Tetragonal Co4Pd3 from first principles

The starting structure is a calculated one from the Alexandria database (agm005533813).

Structure relaxed by PBEsol in the program VASP. Also run on that structure: r2SCAN (VASP) and v2-sregTM (VASP). Relaxed separately: the machine-learned potential PET-OMat-S.

Computing times, on virtual CPUs of a shared Intel Xeon server
Method | k-points | One run
PBEsol (VASP) | 13×13×13 | not given
r2SCAN (VASP) | 13×13×13 | not given
v2-sregTM (VASP) | 13×13×13 | not given
PET-OMat-S | n/a | under 1 s on 1 CPU
PBEsol+DMFT (w2dynamics) | 14×14×14 | 17 min on 16 CPUs
One run is the wall time to compute the 7-atom cell from scratch, at fixed geometry with those k-points, plus any analysis of its bands, orbitals and charges, which differs between methods. DMFT's k-points and times are for primitive cells, which can have fewer atoms, and one run covers its bands and all the iterations of its loop.

v2-sregTM is a simplified and regularised form of Tao and Mo's meta-GGA. The density of states is a broadened average over interpolated bands, and can be 20% or more from the value at the Fermi level itself. The spins were started parallel, and another order may lie lower.

The crystal is tetragonal (I4/mmm). Its primitive cell in POSCAR format:
Co4Pd3
1.0
0 -2.6283 0
-2.6283 0 0
1.3141 -1.3141 -12.4646
Co Pd
4 3
Direct
0.1349 0.8651 0.7301
0.8651 0.1349 0.2699
0.4256 0.5744 0.1488
0.5744 0.4256 0.8512
0 0 0
0.2917 0.7083 0.4165
0.7083 0.2917 0.5835

Property | Method and value
Formation energy (eV/atom) | PBEsol gives 0.038, PET-OMat-S gives 0.022
Spin moment per atom (μB) | PBEsol gives 1.13, r2SCAN gives 1.21, v2-sregTM gives 1.15
Volume per atom (Å³) | PBEsol gives 12.30, PET-OMat-S gives 12.87
Bulk modulus (GPa) | PET-OMat-S gives 171
Density of states at E_F (states/eV per atom) | PBEsol gives 0.94, r2SCAN gives 0.79, v2-sregTM gives 0.85

It has no band gap in PBEsol, and the states at the Fermi level are mainly Co d and Pd d. Dynamical mean-field theory (PBEsol+DMFT in w2dynamics; U = 7.3 eV and J = 0.88 eV on Co d; U = 5.1 eV and J = 0.7 eV on Pd d) describes the paramagnet at 600 K. Such results depend on U and J. The paramagnet is a metal whose quasiparticles are damped, so its mass enhancement is rough. It has a mass enhancement of 3.3 and unscreened d moments of up to 1.3 μB.

At 0 K, PET-OMat-S finds no imaginary vibration at the zone centre. In PBEsol it is unstable against its elements.